Relaxed structures: YN

In YN, a fraction x of the N atoms was replaced by P. Every composition used one cell of 8 atoms with 4 of these sites, and the atoms and the lattice relaxed.

YN (Fm-3m), relaxed in PBE (VASP):
{"group": "Fm-3m", "cell": {"a": 4.905}, "sites": [["N", "4b", 0, 0, 0.5], ["Y", "4a", 0, 0, 0]]}

YN (Fm-3m), relaxed in WC (Quantum ESPRESSO):
{"group": "Fm-3m", "cell": {"a": 4.863}, "sites": [["N", "4b", 0, 0, 0.5], ["Y", "4a", 0, 0, 0]]}

Y2PN (P4/mmm), relaxed in PBE (VASP):
{"group": "P4/mmm", "cell": {"a": 3.763, "c": 5.36}, "sites": [["N", "1c", 0.5, 0.5, 0], ["P", "1b", 0, 0, 0.5], ["Y", "1a", 0, 0, 0], ["Y", "1d", 0.5, 0.5, 0.5]]}

Y2PN (P4/mmm), relaxed in WC (Quantum ESPRESSO):
{"group": "P4/mmm", "cell": {"a": 3.725, "c": 5.305}, "sites": [["N", "1c", 0.5, 0.5, 0], ["P", "1b", 0, 0, 0.5], ["Y", "1a", 0, 0, 0], ["Y", "1d", 0.5, 0.5, 0.5]]}

Y2PN (P4/mmm), relaxed in r2SCAN (VASP):
{"group": "P4/mmm", "cell": {"a": 3.769, "c": 5.358}, "sites": [["N", "1c", 0.5, 0.5, 0], ["P", "1b", 0, 0, 0.5], ["Y", "1a", 0, 0, 0], ["Y", "1d", 0.5, 0.5, 0.5]]}

Y2PN (P4/mmm), relaxed in LDA (SIESTA):
{"group": "P4/mmm", "cell": {"a": 3.692, "c": 5.258}, "sites": [["N", "1c", 0.5, 0.5, 0], ["P", "1b", 0, 0, 0.5], ["Y", "1a", 0, 0, 0], ["Y", "1d", 0.5, 0.5, 0.5]]}

YP (Fm-3m), relaxed in WC (Quantum ESPRESSO):
{"group": "Fm-3m", "cell": {"a": 5.604}, "sites": [["P", "4b", 0, 0, 0.5], ["Y", "4a", 0, 0, 0]]}
